KRb3F8 (Immm)

This crystal was built from RbF2 (I4/mmm) by replacing 25% of the Rb by K in an ordered pattern.

Method
We optimised the atoms and lattice with plane-wave r2SCAN in our DFT code, keeping the symmetry. For comparison we relaxed it with the machine-learned potential PET-MAD-S 1.6.

Computing times, on virtual CPUs of a shared AMD EPYC server
Method | k-points | One run
r2SCAN (our DFT code) | 7×7×7 | 1.9 min on 1 CPU
r2SCAN+D3(BJ)-ATM (our DFT code) | 7×7×7 | 96 s on 1 CPU
PET-MAD-S 1.6 | n/a | under 1 s on 1 CPU
One run is the wall time to compute the 12-atom cell from scratch, at fixed geometry with those k-points, plus any analysis of its bands, orbitals and charges, which differs between methods.

The density of states is a broadened average over interpolated bands, and can be 20% or more from the value at the Fermi level itself. The k-mesh alone can make changes of about 3% in the density of states, so its trend here is hardly resolved. A review of the runs doubts the density of states, as the average over energy may be far from the value at the Fermi level itself, and can even change the other way.

Structure
The crystal is orthorhombic (Immm). Its primitive cell in POSCAR format:
KRb3F8
1.0
3.8413 0 3.8413
-1.9099 -3.6972 5.7512
1.9099 -3.6972 -5.7512
F K Rb
8 1 3
Direct
0 0.6349 0.6349
0.2399 0.8925 0.3723
0.5 0.1327 0.1327
0.7601 0.3723 0.8925
0 0.3651 0.3651
0.2399 0.6277 0.1075
0.5 0.8673 0.8673
0.7601 0.1075 0.6277
0 0 0
0.2498 0.2502 0.7498
0.5 0.5 0.5
0.7502 0.7498 0.2502

Properties
Method | Formation energy (eV/atom) | Volume per atom (Å³) | Density of states within 0.4 eV of E_F (states/eV per atom)
r2SCAN | −1.823 | 18.13 | 0.87
PET-MAD-S 1.6 | −1.854 | 18.45 | n/a

It has no band gap in r2SCAN, and the states at the Fermi level are mainly F p. The hybrid HSE06 in our DFT code has no result, as its relaxation didn't settle in 14 steps. The hybrid HSE06 in the program VASP has no result, as it failed a test of convergence.

Stability
At 0 K, r2SCAN finds it unstable, with imaginary vibration at the zone centre (down to 29i cm⁻¹).